Relaxed structures: Cu2ScAlO4

Biaxial strain was applied to Cu2ScAlO4 in the (11-20) plane. Positive strain is tensile. Indices refer to the conventional cell of the ordered crystal (P-6m2). The atoms and the rest of the lattice relaxed, so that the only stress is the imposed one.

Cu2ScAlO4 (P-6m2), relaxed in PBEsol (VASP):
{"group": "P-6m2", "cell": {"a": 3.028, "c": 22.726}, "sites": [["Al", "2g", 0, 0, 0.1215], ["Cu", "1e", "2/3", "1/3", 0], ["Cu", "1f", "2/3", "1/3", 0.5], ["Cu", "2h", "1/3", "2/3", 0.2431], ["O", "2h", "1/3", "2/3", 0.1618], ["O", "2h", "1/3", "2/3", 0.3234], ["O", "2i", "2/3", "1/3", 0.0813], ["O", "2i", "2/3", "1/3", 0.4197], ["Sc", "2g", 0, 0, 0.3716]]}

Cu2ScAlO4 (P-6m2), -1.5% biaxial strain in the (11-20) plane, relaxed in PBEsol (VASP):
{"group": "Amm2", "cell": {"a": 22.385, "b": 3.067, "c": 5.166}, "sites": [["Al", "4c", 0.3785, 0, 0.0018], ["Cu", "2a", 0, 0, 0.6632], ["Cu", "2b", 0.5, 0, 0.6703], ["Cu", "4c", 0.257, 0, 0.3334], ["O", "4c", 0.0805, 0, 0.6617], ["O", "4c", 0.1765, 0, 0.3347], ["O", "4c", 0.3385, 0, 0.3339], ["O", "4c", 0.4186, 0, 0.6696], ["Sc", "4c", 0.1285, 0, 0.9982]]}

Cu2ScAlO4 (P-6m2), +1.5% biaxial strain in the (11-20) plane, relaxed in PBEsol (VASP):
{"group": "Amm2", "cell": {"a": 23.067, "b": 2.993, "c": 5.323}, "sites": [["Al", "4c", 0.3784, 0, 0.001], ["Cu", "2a", 0, 0, 0.3306], ["Cu", "2b", 0.5, 0, 0.3368], ["Cu", "4c", 0.2568, 0, 0.6663], ["O", "4c", 0.0801, 0, 0.3297], ["O", "4c", 0.1767, 0, 0.6682], ["O", "4c", 0.3379, 0, 0.6658], ["O", "4c", 0.4189, 0, 0.3363], ["Sc", "4c", 0.1284, 0, 0.999]]}

Cu2ScAlO4 (P-6m2), +3% biaxial strain in the (11-20) plane, relaxed in PBEsol (VASP):
{"group": "Amm2", "cell": {"a": 23.407, "b": 2.964, "c": 5.402}, "sites": [["Al", "4c", 0.3783, 0, 0.0035], ["Cu", "2a", 0, 0, 0.3266], ["Cu", "2b", 0.5, 0, 0.3423], ["Cu", "4c", 0.2566, 0, 0.6655], ["O", "4c", 0.08, 0, 0.3253], ["O", "4c", 0.1766, 0, 0.6677], ["O", "4c", 0.3377, 0, 0.6655], ["O", "4c", 0.4189, 0, 0.3415], ["Sc", "4c", 0.1283, 0, 0.9965]]}

Cu2ScAlO4 (P-6m2), +3% biaxial strain in the (11-20) plane, other dimensions held, relaxed in PBEsol (VASP):
{"group": "Amm2", "cell": {"a": 23.407, "b": 3.028, "c": 5.402}, "sites": [["Al", "4c", 0.3782, 0, 0.0025], ["Cu", "2a", 0, 0, 0.3289], ["Cu", "2b", 0.5, 0, 0.3395], ["Cu", "4c", 0.2564, 0, 0.6657], ["O", "4c", 0.0803, 0, 0.3284], ["O", "4c", 0.1761, 0, 0.6667], ["O", "4c", 0.3377, 0, 0.666], ["O", "4c", 0.4187, 0, 0.339], ["Sc", "4c", 0.1282, 0, 0.9976]]}
